Relaxed structures: KRbLaYTe4

In KRbLaYTe4, a fraction x of the Te atoms was replaced by S. Every composition used one cell of 8 atoms with 4 of these sites, and the atoms and the lattice relaxed.

KRbLaYTe4 (P2/m), relaxed in r2SCAN+rVV10 (our DFT code):
{"group": "P2/m", "cell": {"a": 7.955, "b": 4.592, "c": 8.705, "beta": 107.74}, "sites": [["K", "1a", 0, 0, 0], ["La", "1f", 0, 0.5, 0.5], ["Rb", "1e", 0.5, 0.5, 0], ["Te", "2m", 0.246, 0, 0.7112], ["Te", "2n", 0.2718, 0.5, 0.2914], ["Y", "1g", 0.5, 0, 0.5]]}

KRbLaYTe4 (P2/m), relaxed in HISS (our DFT code):
{"group": "P2/m", "cell": {"a": 7.987, "b": 4.609, "c": 8.79, "beta": 107.65}, "sites": [["K", "1a", 0, 0, 0], ["La", "1f", 0, 0.5, 0.5], ["Rb", "1e", 0.5, 0.5, 0], ["Te", "2m", 0.2457, 0, 0.7084], ["Te", "2n", 0.2736, 0.5, 0.2948], ["Y", "1g", 0.5, 0, 0.5]]}

KRbLaYTe3S (Pm), relaxed in PBEsol (our DFT code):
{"group": "Pm", "cell": {"a": 7.706, "b": 4.434, "c": 8.643, "beta": 109.69}, "sites": [["K", "1a", 0.9885, 0, 0.0172], ["La", "1b", 0.0224, 0.5, 0.5161], ["Rb", "1b", 0.476, 0.5, 0.9797], ["S", "1a", 0.2518, 0, 0.6741], ["Te", "1a", 0.75, 0, 0.2951], ["Te", "1b", 0.2707, 0.5, 0.2873], ["Te", "1b", 0.744, 0.5, 0.7213], ["Y", "1a", 0.4967, 0, 0.5092]]}

KRbLaYTe3S (Pm), relaxed in r2SCAN+rVV10 (our DFT code):
{"group": "Pm", "cell": {"a": 7.77, "b": 4.476, "c": 8.656, "beta": 109.58}, "sites": [["K", "1a", 0.9927, 0, 0.0143], ["La", "1b", 0.0208, 0.5, 0.5157], ["Rb", "1b", 0.4749, 0.5, 0.9797], ["S", "1a", 0.2514, 0, 0.6775], ["Te", "1a", 0.7502, 0, 0.293], ["Te", "1b", 0.2701, 0.5, 0.287], ["Te", "1b", 0.7434, 0.5, 0.7232], ["Y", "1a", 0.4965, 0, 0.5095]]}

KRbLaYTe3S (Pm), relaxed in HISS (our DFT code):
{"group": "Pm", "cell": {"a": 7.806, "b": 4.487, "c": 8.761, "beta": 109.79}, "sites": [["K", "1a", 0.9861, 0, 0.0187], ["La", "1b", 0.0226, 0.5, 0.5151], ["Rb", "1b", 0.4764, 0.5, 0.98], ["S", "1a", 0.2529, 0, 0.6723], ["Te", "1a", 0.7502, 0, 0.2965], ["Te", "1b", 0.271, 0.5, 0.2885], ["Te", "1b", 0.7439, 0.5, 0.7201], ["Y", "1a", 0.4968, 0, 0.5088]]}

KRbLaYTe3S (Pm), relaxed in HSE06 (our DFT code):
{"group": "Pm", "cell": {"a": 7.808, "b": 4.489, "c": 8.779, "beta": 109.77}, "sites": [["K", "1a", 0.9858, 0, 0.0191], ["La", "1b", 0.0227, 0.5, 0.5149], ["Rb", "1b", 0.4769, 0.5, 0.9803], ["S", "1a", 0.2523, 0, 0.6716], ["Te", "1a", 0.7503, 0, 0.2968], ["Te", "1b", 0.2711, 0.5, 0.2886], ["Te", "1b", 0.7442, 0.5, 0.7198], ["Y", "1a", 0.4966, 0, 0.5089]]}

KRbLaYTe3S (Pm), relaxed in LDA (CP2K):
{"group": "Pm", "cell": {"a": 7.626, "b": 4.393, "c": 8.507, "beta": 109.74}, "sites": [["K", "1a", 0.9912, 0, 0.016], ["La", "1b", 0.0211, 0.5, 0.5165], ["Rb", "1b", 0.474, 0.5, 0.9784], ["S", "1a", 0.2546, 0, 0.6785], ["Te", "1a", 0.7482, 0, 0.2908], ["Te", "1b", 0.2702, 0.5, 0.2855], ["Te", "1b", 0.7438, 0.5, 0.7248], ["Y", "1a", 0.4968, 0, 0.5095]]}

KRbLaYTe2S2 (P2/m), relaxed in PBEsol (our DFT code):
{"group": "P2/m", "cell": {"a": 7.523, "b": 4.352, "c": 8.524, "beta": 110.21}, "sites": [["K", "1a", 0, 0, 0], ["La", "1f", 0, 0.5, 0.5], ["Rb", "1e", 0.5, 0.5, 0], ["S", "2m", 0.2474, 0, 0.6712], ["Te", "2n", 0.2599, 0.5, 0.2752], ["Y", "1g", 0.5, 0, 0.5]]}

KRbLaYTe2S2 (P2/m), relaxed in LDA (GPAW):
{"group": "P2/m", "cell": {"a": 7.444, "b": 4.304, "c": 8.368, "beta": 110.41}, "sites": [["K", "1a", 0, 0, 0], ["La", "1f", 0, 0.5, 0.5], ["Rb", "1e", 0.5, 0.5, 0], ["S", "2m", 0.2495, 0, 0.6753], ["Te", "2n", 0.2592, 0.5, 0.2733], ["Y", "1g", 0.5, 0, 0.5]]}

KRbLaYTe2S2 (P2/m), relaxed in r2SCAN+rVV10 (our DFT code):
{"group": "P2/m", "cell": {"a": 7.583, "b": 4.387, "c": 8.552, "beta": 110.18}, "sites": [["K", "1a", 0, 0, 0], ["La", "1f", 0, 0.5, 0.5], ["Rb", "1e", 0.5, 0.5, 0], ["S", "2m", 0.2481, 0, 0.6744], ["Te", "2n", 0.2596, 0.5, 0.2746], ["Y", "1g", 0.5, 0, 0.5]]}

KRbLaYTe2S2 (P2/m), relaxed in HISS (our DFT code):
{"group": "P2/m", "cell": {"a": 7.608, "b": 4.398, "c": 8.631, "beta": 110.17}, "sites": [["K", "1a", 0, 0, 0], ["La", "1f", 0, 0.5, 0.5], ["Rb", "1e", 0.5, 0.5, 0], ["S", "2m", 0.2478, 0, 0.6696], ["Te", "2n", 0.2604, 0.5, 0.2759], ["Y", "1g", 0.5, 0, 0.5]]}

KRbLaYTe2S2 (P2/m), relaxed in HSE06 (our DFT code):
{"group": "P2/m", "cell": {"a": 7.614, "b": 4.4, "c": 8.648, "beta": 110.13}, "sites": [["K", "1a", 0, 0, 0], ["La", "1f", 0, 0.5, 0.5], ["Rb", "1e", 0.5, 0.5, 0], ["S", "2m", 0.2472, 0, 0.6692], ["Te", "2n", 0.2604, 0.5, 0.2761], ["Y", "1g", 0.5, 0, 0.5]]}

KRbLaYTeS3 (Pm), relaxed in PBEsol (our DFT code):
{"group": "Pm", "cell": {"a": 7.317, "b": 4.238, "c": 8.182, "beta": 109.76}, "sites": [["K", "1a", 0.0083, 0, 0.0332], ["La", "1b", 0.0056, 0.5, 0.4858], ["Rb", "1b", 0.4737, 0.5, 0.9961], ["S", "1a", 0.2469, 0, 0.6726], ["S", "1a", 0.7483, 0, 0.3006], ["S", "1b", 0.2777, 0.5, 0.2997], ["Te", "1b", 0.7479, 0.5, 0.7275], ["Y", "1a", 0.4916, 0, 0.4845]]}

KRbLaYTeS3 (Pm), relaxed in r2SCAN+rVV10 (our DFT code):
{"group": "Pm", "cell": {"a": 7.372, "b": 4.272, "c": 8.202, "beta": 109.63}, "sites": [["K", "1a", 0.0137, 0, 0.0307], ["La", "1b", 0.0041, 0.5, 0.4852], ["Rb", "1b", 0.4728, 0.5, 0.9964], ["S", "1a", 0.2455, 0, 0.675], ["S", "1a", 0.7471, 0, 0.298], ["S", "1b", 0.2775, 0.5, 0.2994], ["Te", "1b", 0.7477, 0.5, 0.7292], ["Y", "1a", 0.4916, 0, 0.486]]}

KRbLaYTeS3 (Pm), relaxed in HISS (our DFT code):
{"group": "Pm", "cell": {"a": 7.395, "b": 4.279, "c": 8.285, "beta": 109.83}, "sites": [["K", "1a", 0.0062, 0, 0.0341], ["La", "1b", 0.0063, 0.5, 0.4867], ["Rb", "1b", 0.474, 0.5, 0.9961], ["S", "1a", 0.248, 0, 0.6708], ["S", "1a", 0.7485, 0, 0.3014], ["S", "1b", 0.2775, 0.5, 0.3001], ["Te", "1b", 0.7476, 0.5, 0.7262], ["Y", "1a", 0.4919, 0, 0.4845]]}

KRbLaYTeS3 (Pm), relaxed in HSE06 (our DFT code):
{"group": "Pm", "cell": {"a": 7.401, "b": 4.284, "c": 8.31, "beta": 109.82}, "sites": [["K", "1a", 0.005, 0, 0.0343], ["La", "1b", 0.0066, 0.5, 0.4867], ["Rb", "1b", 0.4741, 0.5, 0.9959], ["S", "1a", 0.2479, 0, 0.6703], ["S", "1a", 0.7491, 0, 0.3021], ["S", "1b", 0.2775, 0.5, 0.3004], ["Te", "1b", 0.748, 0.5, 0.7259], ["Y", "1a", 0.4919, 0, 0.4845]]}

KRbLaYTeS3 (Pm), relaxed in LDA (CP2K):
{"group": "Pm", "cell": {"a": 7.246, "b": 4.2, "c": 8.044, "beta": 109.75}, "sites": [["K", "1a", 0.0134, 0, 0.0307], ["La", "1b", 0.0038, 0.5, 0.485], ["Rb", "1b", 0.4732, 0.5, 0.997], ["S", "1a", 0.2479, 0, 0.6767], ["S", "1a", 0.7447, 0, 0.2964], ["S", "1b", 0.2785, 0.5, 0.2986], ["Te", "1b", 0.7472, 0.5, 0.7305], ["Y", "1a", 0.4912, 0, 0.4851]]}

KRbLaYS4 (P2/m), relaxed in PBEsol (our DFT code):
{"group": "P2/m", "cell": {"a": 7.164, "b": 4.136, "c": 7.804, "beta": 107.88}, "sites": [["K", "1a", 0, 0, 0], ["La", "1f", 0, 0.5, 0.5], ["Rb", "1e", 0.5, 0.5, 0], ["S", "2m", 0.2446, 0, 0.7007], ["S", "2n", 0.2758, 0.5, 0.3006], ["Y", "1g", 0.5, 0, 0.5]]}

KRbLaYS4 (P2/m), relaxed in LDA (GPAW):
{"group": "P2/m", "cell": {"a": 7.094, "b": 4.095, "c": 7.68, "beta": 107.99}, "sites": [["K", "1a", 0, 0, 0], ["La", "1f", 0, 0.5, 0.5], ["Rb", "1e", 0.5, 0.5, 0], ["S", "2m", 0.2459, 0, 0.7032], ["S", "2n", 0.2754, 0.5, 0.2983], ["Y", "1g", 0.5, 0, 0.5]]}

KRbLaYS4 (P2/m), relaxed in r2SCAN+rVV10 (our DFT code):
{"group": "P2/m", "cell": {"a": 7.215, "b": 4.165, "c": 7.848, "beta": 107.9}, "sites": [["K", "1a", 0, 0, 0], ["La", "1f", 0, 0.5, 0.5], ["Rb", "1e", 0.5, 0.5, 0], ["S", "2m", 0.2449, 0, 0.7021], ["S", "2n", 0.2752, 0.5, 0.2993], ["Y", "1g", 0.5, 0, 0.5]]}

KRbLaYS4 (P2/m), relaxed in HISS (our DFT code):
{"group": "P2/m", "cell": {"a": 7.229, "b": 4.173, "c": 7.887, "beta": 107.86}, "sites": [["K", "1a", 0, 0, 0], ["La", "1f", 0, 0.5, 0.5], ["Rb", "1e", 0.5, 0.5, 0], ["S", "2m", 0.2445, 0, 0.7001], ["S", "2n", 0.2764, 0.5, 0.3017], ["Y", "1g", 0.5, 0, 0.5]]}

KRbLaYS4 (P2/m), relaxed in HSE06 (our DFT code):
{"group": "P2/m", "cell": {"a": 7.237, "b": 4.179, "c": 7.909, "beta": 107.84}, "sites": [["K", "1a", 0, 0, 0], ["La", "1f", 0, 0.5, 0.5], ["Rb", "1e", 0.5, 0.5, 0], ["S", "2m", 0.2441, 0, 0.6995], ["S", "2n", 0.2762, 0.5, 0.3019], ["Y", "1g", 0.5, 0, 0.5]]}
